Relaxed structures: C4H2N2Te4

In C4H2N2Te4 at 4.5 GPa, every Te atom was replaced by S or Se. Each began in the structure of C4H2N2Te4, and the atoms and the lattice relaxed at 4.5 GPa within its symmetry.

C4H2N2Te4 (P21/c), at 4.5 GPa, relaxed in LDA (CP2K):
{"group": "P2_1/c", "cell": {"a": 4.574, "b": 12.151, "c": 6.633, "beta": 104.85}, "sites": [["C", "4e", 0.1137, 0.1045, 0.0212], ["C", "4e", 0.2733, 0.0207, 0.1379], ["H", "4e", 0.2773, 0.6474, 0.7006], ["N", "4e", 0.1548, 0.5825, 0.6178], ["Te", "4e", 0.2869, 0.2349, 0.5378], ["Te", "4e", 0.3156, 0.5573, 0.1472]]}

C4H2N2S4 (P21/c), at 4.5 GPa, relaxed in rVV10 (our DFT code):
{"group": "P2_1/c", "cell": {"a": 3.893, "b": 11.222, "c": 6.817, "beta": 102.64}, "sites": [["C", "4e", 0.1179, 0.1196, 0.0362], ["C", "4e", 0.2909, 0.0228, 0.1592], ["H", "4e", 0.2918, 0.66, 0.7011], ["N", "4e", 0.1647, 0.5904, 0.6141], ["S", "4e", 0.2556, 0.2384, 0.5602], ["S", "4e", 0.3722, 0.5501, 0.1453]]}

C4H2N2S4 (P21/c), at 4.5 GPa, relaxed in r2SCAN+rVV10 (our DFT code):
{"group": "P2_1/c", "cell": {"a": 3.836, "b": 11.347, "c": 6.622, "beta": 102.06}, "sites": [["C", "4e", 0.1198, 0.1175, 0.0392], ["C", "4e", 0.2877, 0.0214, 0.1628], ["H", "4e", 0.2856, 0.6588, 0.7021], ["N", "4e", 0.1608, 0.5896, 0.6156], ["S", "4e", 0.2573, 0.2434, 0.5659], ["S", "4e", 0.3788, 0.5472, 0.1351]]}

C4H2N2S4 (P21/c), at 4.5 GPa, relaxed in LDA (CP2K):
{"group": "P2_1/c", "cell": {"a": 3.679, "b": 11.176, "c": 6.534, "beta": 101.49}, "sites": [["C", "4e", 0.118, 0.1185, 0.0423], ["C", "4e", 0.2868, 0.0221, 0.1668], ["H", "4e", 0.2988, 0.6631, 0.7065], ["N", "4e", 0.1638, 0.591, 0.6186], ["S", "4e", 0.257, 0.2395, 0.5729], ["S", "4e", 0.3743, 0.5521, 0.1262]]}

C4H2N2Se4 (P21/c), at 4.5 GPa, relaxed in LDA (CP2K):
{"group": "P2_1/c", "cell": {"a": 3.983, "b": 11.276, "c": 6.711, "beta": 102.34}, "sites": [["C", "4e", 0.1166, 0.1151, 0.0344], ["C", "4e", 0.2851, 0.0219, 0.151], ["H", "4e", 0.2921, 0.6603, 0.6996], ["N", "4e", 0.1624, 0.5897, 0.6143], ["Se", "4e", 0.2761, 0.231, 0.5574], ["Se", "4e", 0.3419, 0.5567, 0.1401]]}
